Relaxed structures: SnS2

In SnS2, every Sn atom was replaced by V, Zr, Nb or Hf. Each began in the structure of SnS2, and the atoms and the lattice relaxed within its symmetry.

VS2 (P-3m1), held on the lattice of SnS2, spin-polarized, relaxed in PBE+D3(BJ):
{"group": "P-3m1", "cell": {"a": 3.669, "c": 5.806}, "sites": [["S", "2d", "1/3", "2/3", 0.2145], ["V", "1a", 0, 0, 0]]}
